Relaxed structures: Ga3AlAs2Sb2

Films of Ga3AlAs2Sb2 with (11-20) faces were cut to different thicknesses. Each has the bulk's composition, and bare surfaces. The in-plane lattice was held at the bulk's, and all atoms relaxed.

Ga3AlAs2Sb2 (P3m1), relaxed in PBE (Quantum ESPRESSO):
{"group": "P3m1", "cell": {"a": 4.215, "c": 13.896}, "sites": [["Al", "1b", "1/3", "2/3", 0.492], ["As", "1c", "2/3", "1/3", 0.4381], ["As", "1c", "2/3", "1/3", 0.9374], ["Ga", "1b", "1/3", "2/3", 0.9925], ["Ga", "1c", "2/3", "1/3", 0.2579], ["Ga", "1c", "2/3", "1/3", 0.7577], ["Sb", "1b", "1/3", "2/3", 0.1866], ["Sb", "1b", "1/3", "2/3", 0.686]]}

The (11-20) surface of Ga3AlAs2Sb2 (P3m1), 4.2 Å film, relaxed in PBE (Quantum ESPRESSO):
16
Lattice="13.8968 0 0 0 7.3011 0 0 0 15.109" pbc="T T F"
Sb 4.471 1.138 6.097
Sb 11.419 1.103 6.104
As 1.018 6.192 6.409
As 7.952 6.18 6.424
Al 6.873 0.919 7.222
Ga 13.826 0.945 7.217
Ga 3.297 6.376 7.277
Ga 10.234 6.352 7.289
Ga 3.297 2.726 7.832
Ga 10.234 2.702 7.82
Al 6.873 4.57 7.887
Ga 13.826 4.595 7.892
As 1.018 2.541 8.7
As 7.952 2.529 8.685
Sb 4.471 4.788 9.012
Sb 11.419 4.753 9.005

The (11-20) surface of Ga3AlAs2Sb2 (P3m1), 6.3 Å film, relaxed in PBE (Quantum ESPRESSO):
24
Lattice="13.8968 0 0 0 7.3011 0 0 0 17.218" pbc="T T F"
Sb 4.385 1.417 6.153
Sb 11.325 1.413 6.159
As 0.906 5.973 6.385
As 7.844 5.988 6.398
Ga 3.261 6.447 6.875
Ga 10.197 6.445 6.886
Al 6.846 0.835 7.007
Ga 13.798 0.844 6.973
Ga 3.533 2.237 8.609
Ga 10.458 2.226 8.609
As 0.988 2.438 8.609
As 7.911 2.453 8.609
Sb 4.473 4.802 8.609
Sb 11.409 4.791 8.609
Ga 0.262 4.962 8.609
Al 7.216 4.977 8.609
Al 6.846 0.835 10.211
Ga 13.798 0.844 10.245
Ga 3.261 6.447 10.343
Ga 10.197 6.445 10.332
As 0.906 5.973 10.833
As 7.844 5.988 10.82
Sb 4.385 1.417 11.065
Sb 11.325 1.413 11.059

The (11-20) surface of Ga3AlAs2Sb2 (P3m1), 8.4 Å film, relaxed in PBE (Quantum ESPRESSO):
32
Lattice="13.8968 0 0 0 7.3011 0 0 0 19.327" pbc="T T F"
Sb 4.382 1.366 6.054
Sb 11.324 1.355 6.063
As 0.901 6.021 6.477
As 7.829 6.028 6.484
Ga 3.243 6.494 6.997
Ga 10.172 6.487 6.998
Al 6.77 0.837 7.113
Ga 13.734 0.856 7.071
Ga 3.479 2.322 8.41
Ga 10.415 2.312 8.414
As 0.961 2.445 8.613
As 7.894 2.451 8.616
Ga 0.2 4.898 8.598
Al 7.168 4.905 8.595
Sb 4.44 4.82 8.669
Sb 11.372 4.812 8.666
Ga 0.2 1.247 10.729
Sb 4.44 1.169 10.658
Sb 11.372 1.162 10.661
Al 7.168 1.255 10.732
As 0.961 6.096 10.714
As 7.894 6.101 10.711
Ga 3.479 5.972 10.917
Ga 10.415 5.962 10.913
Al 6.77 4.488 12.214
Ga 3.243 2.844 12.33
Ga 10.172 2.836 12.329
Ga 13.734 4.506 12.256
As 0.901 2.37 12.85
As 7.829 2.378 12.843
Sb 4.382 5.017 13.273
Sb 11.324 5.005 13.264

The (11-20) surface of Ga3AlAs2Sb2 (P3m1), 10.5 Å film, relaxed in PBE (Quantum ESPRESSO):
40
Lattice="13.8968 0 0 0 7.3011 0 0 0 21.436" pbc="T T F"
Sb 4.367 1.398 6.099
Sb 11.306 1.393 6.102
As 0.869 6.024 6.481
As 7.804 6.029 6.496
Ga 3.22 6.499 6.935
Ga 10.155 6.495 6.935
Al 6.752 0.833 7.143
Ga 13.712 0.854 7.098
Ga 3.458 2.322 8.467
Ga 10.397 2.317 8.466
As 0.944 2.452 8.649
Sb 4.434 4.81 8.552
Sb 11.368 4.806 8.554
Ga 0.182 4.907 8.613
Al 7.148 4.907 8.614
As 7.879 2.455 8.651
Ga 0.173 1.2 10.718
Sb 4.421 1.209 10.718
Al 7.145 1.208 10.718
Sb 11.353 1.207 10.718
Ga 3.458 6.029 10.718
Ga 10.394 6.028 10.718
As 0.946 6.068 10.718
As 7.878 6.073 10.718
As 0.944 2.452 12.787
As 7.879 2.455 12.785
Ga 0.182 4.907 12.823
Al 7.148 4.907 12.822
Sb 4.434 4.81 12.884
Sb 11.368 4.806 12.882
Ga 3.458 2.322 12.969
Ga 10.397 2.317 12.97
Al 6.752 0.833 14.293
Ga 13.712 0.854 14.338
Ga 3.22 6.499 14.501
Ga 10.155 6.495 14.501
As 7.804 6.029 14.94
As 0.869 6.024 14.955
Sb 4.367 1.398 15.337
Sb 11.306 1.393 15.334
